Orthorhombic In3AlPNSb2 from first principles

This crystal was derived from Ga3AlAs2Sb2 (Pmm2; itself made from GaSb by substitution) by replacing As by N, then replacing Ga by In, then making a 1 + 1 superlattice of N and P (001) planes (on the ordered crystal's own axes).

We optimised the atoms and lattice with plane-wave PBEsol in VASP, keeping the symmetry. For comparison we relaxed it with the machine-learned potential PET-OMAD-S.

Computing times, on virtual CPUs of a shared server
Method | k-points | One run
PBEsol (VASP) | 11×9×3 | 2 min on 4 CPUs
revTPSS (VASP) | 11×9×3 | 6.3 min on 4 CPUs
PET-OMAD-S | n/a | under 1 s on 1 CPU
One run is the wall time to compute the 8-atom cell from scratch, at fixed geometry with those k-points, plus any analysis of its bands, orbitals and charges, which differs between methods.

A machine-learned potential finds that this structure, once disturbed, distorts and gains at least 77 meV per atom. The density of states is a broadened average over interpolated bands, and can be 20% or more from the value at the Fermi level itself. The formation energy's elemental references include orthorhombic P.

The crystal is orthorhombic, Pmm2 (No. 25), with a = 3.572 Å, b = 4.398 Å, c = 12.515 Å. Its sites are Al 1a (0, 0, 0.0492); In 1d (1/2, 1/2, 0.7420), 1a (0, 0, 0.4991), 1d (1/2, 1/2, 0.1752); P 1c (1/2, 0, 0.6390); N 1c (1/2, 0, 0.1115); Sb 1b (0, 1/2, 0.9210), 1b (0, 1/2, 0.3630).

Method | Formation energy (eV/atom) | Volume per atom (Å³) | Bulk modulus (GPa) | Density of states within 0.4 eV of E_F (states/eV per atom)
PBEsol | 0.002 | 24.58 | n/a | 0.29
PET-OMAD-S | −0.002 | 24.56 | 63 | n/a

It has no band gap in PBEsol.

At 0 K, PET-OMAD-S finds it unstable, with imaginary vibration in a supercell of 32 atoms (down to 40i cm⁻¹).